Relaxed structures: TaWMoP3

The amount of C in TaWMoP3 was varied, by putting it in place of one P atom (next to 4 Mo and 2 W) in cells of 30 and 12 atoms. In each cell the atoms and the lattice relaxed.

TaWMoP3 (Amm2), relaxed in r2SCAN (VASP):
{"group": "Amm2", "cell": {"a": 3.219, "b": 3.265, "c": 17.013}, "sites": [["Mo", "2a", 0, 0, 0.0027], ["P", "2b", 0.5, 0, 0.2197], ["P", "2b", 0.5, 0, 0.5551], ["P", "2b", 0.5, 0, 0.8915], ["Ta", "2a", 0, 0, 0.333], ["W", "2a", 0, 0, 0.6646]]}

C substituting for P (next to 4 Mo and 2 W) in TaWMoP3 (Amm2), 6.67% C, relaxed in r2SCAN (VASP):
30
Lattice="6.399 3.2436 0 3.2002 -6.4886 0 -3.1995 -1.6218 -8.4578" pbc="T T T"
P 1.6 -4.866 -6.669
P 4.808 -4.851 -6.643
P -1.617 -1.62 -6.64
P 1.618 -1.624 -6.64
P 4.791 -1.638 -6.643
Ta 3.2 -3.251 -5.628
Ta 0 -3.245 -5.647
Ta 6.399 -3.238 -5.628
Ta 0 0.001 -5.647
Ta 3.2 0 -5.621
P 1.606 -6.482 -3.705
P 1.595 -3.251 -3.705
P 4.8 -3.245 -3.685
P 1.578 0.028 -3.703
P 4.821 -0.029 -3.703
W 0 -1.622 -2.783
W 3.186 -1.618 -2.775
W 3.213 1.617 -2.775
W 3.145 -4.857 -2.682
W 6.454 -1.632 -2.682
C 7.999 -1.623 -0.99
P 4.832 -4.843 -0.917
P 1.569 -1.619 -0.916
P 4.768 -1.646 -0.917
P 4.831 1.619 -0.916
Mo 3.16 -6.4 -0.091
Mo 3.145 -3.314 -0.099
Mo 6.454 -3.175 -0.099
Mo 6.439 -0.089 -0.091
Mo 3.2 0 -0.038

C substituting for P (next to 4 Mo and 2 W) in TaWMoP3 (Amm2), 6.67% C, relaxed in PBEsol (GPAW):
30
Lattice="6.3951 3.2193 0 3.1984 -6.4404 0 -3.1975 -1.6096 -8.3877" pbc="T T T"
P 1.599 -4.83 -6.625
P 4.807 -4.816 -6.588
P -1.619 -1.607 -6.589
P 1.619 -1.613 -6.589
P 4.786 -1.625 -6.588
Ta 0 -3.221 -5.605
Ta 3.198 -3.229 -5.582
Ta 6.395 -3.212 -5.582
Ta 0 0.001 -5.605
Ta 3.198 0 -5.574
P 1.608 -6.433 -3.68
P 1.591 -3.227 -3.68
P 4.797 -3.221 -3.654
P 1.575 0.033 -3.673
P 4.82 -0.034 -3.673
W 0 -1.61 -2.761
W 3.179 -1.606 -2.751
W 3.216 1.605 -2.751
W 3.14 -4.818 -2.655
W 6.454 -1.623 -2.655
C 7.994 -1.611 -0.977
P 4.836 -4.801 -0.905
P 1.562 -1.603 -0.899
P 4.758 -1.64 -0.905
P 4.834 1.602 -0.899
Mo 3.154 -6.341 -0.089
Mo 3.133 -3.295 -0.098
Mo 6.461 -3.146 -0.098
Mo 6.44 -0.1 -0.089
Mo 3.198 0 -0.035

C substituting for P (next to 4 Mo and 2 W) in TaWMoP3 (Amm2), 16.7% C, relaxed in r2SCAN (VASP):
12
Lattice="3.1714 3.2154 -0.0001 -3.1714 3.2154 -0.0001 0 -1.6079 8.3953" pbc="T T T"
P -1.586 3.201 1.762
P 1.586 3.23 1.766
Ta 0.004 1.608 2.805
Ta -0.004 4.824 2.805
P -1.586 1.646 4.744
P 1.586 1.568 4.748
W -0.062 0 5.737
W 0.062 3.215 5.737
C 1.586 3.214 7.429
P -1.586 3.215 7.49
Mo 0 1.608 8.27
Mo 0 4.823 8.27

C substituting for P (next to 4 Mo and 2 W) in TaWMoP3 (Amm2), 16.7% C, relaxed in PBEsol (GPAW):
12
Lattice="3.1704 3.1877 -0.0001 -3.1704 3.1877 -0.0001 0 -1.5941 8.3294" pbc="T T T"
P -1.585 3.174 1.743
P 1.585 3.202 1.748
Ta 0.005 1.594 2.782
Ta -0.005 4.782 2.782
P 1.585 1.548 4.708
P -1.585 1.639 4.704
W -0.071 0 5.695
W 0.071 3.188 5.695
P -1.585 3.188 7.433
C 1.585 3.186 7.375
Mo 0 1.594 8.207
Mo 0 4.782 8.207
